Magnetic moments of Tb3Fe2Pd2Pb4 (Immm)

The starting structure is that of La3Pd4Ge4 (Immm), with La replaced by Tb, the Pd on one of its sites replaced by Fe, and Ge replaced by Pb.

VASP relaxed the atoms and the lattice in PBE, with PBE PAW potentials (Fe_pv, Pd, Tb_3, Pb_d), a 520 eV cutoff, Gaussian smearing of 0.1 eV and 7×7×7 k-points along the computed cell's own vectors. The spins are collinear and spin–orbit coupling is left out, so no moment has an orbital part. An atom's moment is the part within a sphere round it, so the atoms' moments needn't add up to the cell's. In a test, such moments on V to Ni lay typically 0.2 to 0.4 μB from measured ordered moments. In a test, a search of spin orders like the one below ended with antiparallel spins for three in four known antiferromagnets, and with parallel ones for seven in eight ferromagnets.

Computing times, on virtual CPUs of a shared Intel Xeon server
Method | k-points | Work | Runs | Total CPU time
PBE (VASP) | 7×7×7 | 1 cell of 11 atoms, relaxed | 7 | 22 h
A total includes any relaxation, mostly from another method's geometry, and further runs for band edges, spin states, other properties or references, whose cells and meshes can differ.

A machine-learned potential finds that the relaxed structure, once disturbed, distorts and gains about 80 meV per atom or more. The atoms moved far, or the cell changed much in shape, as it relaxed. So its bonds may not be those of the starting structure. The 4f electrons of Tb are frozen in the core, as in Tb³⁺, so no computed moment includes theirs. By Hund's rules the free ion has 9 μB, from spin and orbit together, and a crystal's field can lower that. The PBE formation energy is against the pure elements, each relaxed by the same method, and has no fitted corrections. In a test on known compounds, such values lay typically 0.05 eV per atom from measured enthalpies, and over 0.18 in one case of ten. It doesn't show whether the crystal is stable against other compounds.

The crystal is orthorhombic (Immm). Its 11-atom cell in fractional coordinates:
a, b, c = 3.701, 4.857, 14.404 Å; α, β, γ = 99.71°, 97.38°, 90°
Fe 0.5916 0.0916 0.1831
Fe 0.4084 0.9084 0.8169
Pd 0.2634 0.2634 0.5268
Pd 0.7366 0.7366 0.4732
Tb 0.1492 0.6492 0.2985
Tb 0.8508 0.3508 0.7015
Tb 0 0 0
Pb 0.5551 0.5551 0.1102
Pb 0.4449 0.4449 0.8898
Pb 0.3136 0.8136 0.6271
Pb 0.6864 0.1864 0.3729

Spin moments in μB, without the 4f electrons of Tb, in the same order of atoms:
PBE: 2.42 2.42 −0.01 −0.01 −0.10 −0.10 −0.24 −0.04 −0.04 −0.02 −0.02

Net spin moment of the 11-atom cell, without the 4f electrons of Tb: PBE gives 4.05 μB
Formation energy: PBE gives −0.164 eV/atom
Volume: PBE gives 23.00 Å³ per atom

In PBE the state given has parallel spins, and no gap or one of under 0.1 eV. Its spins started with sizes of 3 μB on Fe. The crystal was first relaxed from a start with parallel spins, and two other patterns of signs were then tried at that geometry. The first state is the one given. The nearest other had antiparallel spins that cancel, and lay 7 meV per atom of Fe above it. So small a difference leaves the true order open. The relaxation kept the symmetry of the atoms and their starting spins. Any distortions of under 0.02 Å were then averaged out.